Relaxed structures: Bi3SbS2Te4

Sheets with different numbers of (100) layers were taken from layered Bi3SbS2Te4, stacked as in the bulk. Indices refer to the conventional cell of the ordered crystal (Cm). Each sheet stands free in vacuum, and its atoms and in-plane lattice relaxed.

Bi3SbS2Te4 (Cm), relaxed in r2SCAN+D3(BJ) (VASP):
{"group": "Cm", "cell": {"a": 20.274, "b": 4.24, "c": 7.343, "beta": 97.43}, "sites": [["Bi", "2a", 0.0963, 0.5, 0.2146], ["Bi", "2a", 0.3994, 0, 0.7807], ["Bi", "2a", 0.4078, 0.5, 0.3206], ["S", "2a", 0.3319, 0.5, 0.602], ["S", "2a", 0.4991, 0, 0.4991], ["Sb", "2a", 0.0893, 0, 0.6862], ["Te", "2a", 0.1734, 0.5, 0.8812], ["Te", "2a", 0.1854, 0, 0.4125], ["Te", "2a", 0.3202, 0, 0.1081], ["Te", "2a", 0.4972, 0.5, 0.995]]}

Bi3SbS2Te4 (Cm), relaxed in rev-vdW-DF2 (Quantum ESPRESSO):
{"group": "Cm", "cell": {"a": 20.01, "b": 4.267, "c": 7.391, "beta": 97.5}, "sites": [["Bi", "2a", 0.0979, 0.5, 0.2149], ["Bi", "2a", 0.3983, 0, 0.7796], ["Bi", "2a", 0.4064, 0.5, 0.3204], ["S", "2a", 0.3283, 0.5, 0.6013], ["S", "2a", 0.499, 0, 0.4993], ["Sb", "2a", 0.0907, 0, 0.6866], ["Te", "2a", 0.1766, 0.5, 0.882], ["Te", "2a", 0.1886, 0, 0.4134], ["Te", "2a", 0.3173, 0, 0.1071], ["Te", "2a", 0.497, 0.5, 0.9955]]}

A sheet of Bi3SbS2Te4 (Cm), 1 layer, relaxed in r2SCAN+D3(BJ) (VASP):
10
Lattice="4.2255 0 0 0 7.3138 0 0 0 20.3915" pbc="T T F"
Te 2.113 6.044 6.493
S 0 2.479 6.743
Bi 2.113 1.327 8.083
Bi 0 4.733 8.259
Te 0 0.044 10.091
S 2.113 3.657 10.144
Sb 0 2.527 11.956
Bi 2.113 5.992 12.056
Te 2.113 1.297 13.642
Te 0 4.812 13.88

A sheet of Bi3SbS2Te4 (Cm), 1 layer, relaxed in rev-vdW-DF2 (Quantum ESPRESSO):
10
Lattice="4.2377 0 0 0 7.3375 0 0 0 20.3915" pbc="T T F"
Te 2.119 6.062 6.48
S 0 2.488 6.714
Bi 2.119 1.333 8.075
Bi 0 4.751 8.258
Te 0 0.042 10.091
S 2.119 3.667 10.145
Sb 0 2.537 11.962
Bi 2.119 6.013 12.062
Te 2.119 1.3 13.662
Te 0 4.825 13.898

A sheet of Bi3SbS2Te4 (Cm), 2 layers, relaxed in r2SCAN+D3(BJ) (VASP):
20
Lattice="4.2312 0 0 0 7.3264 0 0 0 30.2895" pbc="T T F"
Te 2.116 6.055 6.388
S 0 2.477 6.647
Bi 2.116 1.33 7.987
Bi 0 4.743 8.144
Te 0 0.031 9.987
S 2.116 3.66 10.029
Sb 0 2.537 11.806
Bi 2.116 6.008 11.97
Te 2.116 1.326 13.515
Te 0 4.79 13.767
Te 0 0.034 16.514
S 2.116 3.784 16.754
Bi 0 2.637 18.098
Bi 2.116 6.039 18.281
Te 2.116 1.345 20.09
S 0 4.97 20.16
Sb 2.116 3.829 21.965
Bi 0 7.3 22.053
Te 0 2.598 23.644
Te 2.116 6.121 23.875

A sheet of Bi3SbS2Te4 (Cm), 2 layers, relaxed in rev-vdW-DF2 (Quantum ESPRESSO):
20
Lattice="4.2499 0 0 0 7.3595 0 0 0 30.2895" pbc="T T F"
Te 2.125 6.084 6.432
S 0 2.49 6.678
Bi 2.125 1.339 8.038
Bi 0 4.767 8.195
Te 0 0.029 10.044
S 2.125 3.676 10.081
Sb 0 2.549 11.865
Bi 2.125 6.036 12.036
Te 2.125 1.334 13.594
Te 0 4.809 13.847
Te 0 0.034 16.44
S 2.125 3.8 16.662
Bi 0 2.655 18.042
Bi 2.125 6.065 18.22
Te 2.125 1.346 20.032
S 0 4.988 20.107
Sb 2.125 3.846 21.913
Bi 0 7.337 22.009
Te 0 2.609 23.607
Te 2.125 6.145 23.834
